Relaxed structures: MnFe2CoB2

In MnFe2CoB2, every Fe atom was replaced by Cr, Ni or Pt. Each began in the structure of MnFe2CoB2, and the atoms and the lattice relaxed within its symmetry.

MnFe2CoB2 (Cm), spin-polarized, relaxed in PBEsol (VASP):
{"group": "Cm", "cell": {"a": 6.987, "b": 4.121, "c": 4.985, "beta": 134.48}, "sites": [["B", "4b", 0.0015, 0.25, 0.0018], ["Co", "2a", 0.3336, 0, 0.1679], ["Fe", "2a", 0.1633, 0.5, 0.8253], ["Fe", "2a", 0.3369, 0.5, 0.5009], ["Mn", "2a", 0.1633, 0, 0.5023]]}

MnPt2CoB2 (Cm), held on the lattice of MnFe2CoB2, spin-polarized, relaxed in PBEsol (VASP):
{"group": "Cm", "cell": {"a": 6.987, "b": 4.121, "c": 4.985, "beta": 134.48}, "sites": [["B", "4b", 0.0041, 0.23, 0.0159], ["Co", "2a", 0.3407, 0, 0.156], ["Mn", "2a", 0.1666, 0, 0.4994], ["Pt", "2a", 0.1516, 0.5, 0.8194], ["Pt", "2a", 0.333, 0.5, 0.4934]]}
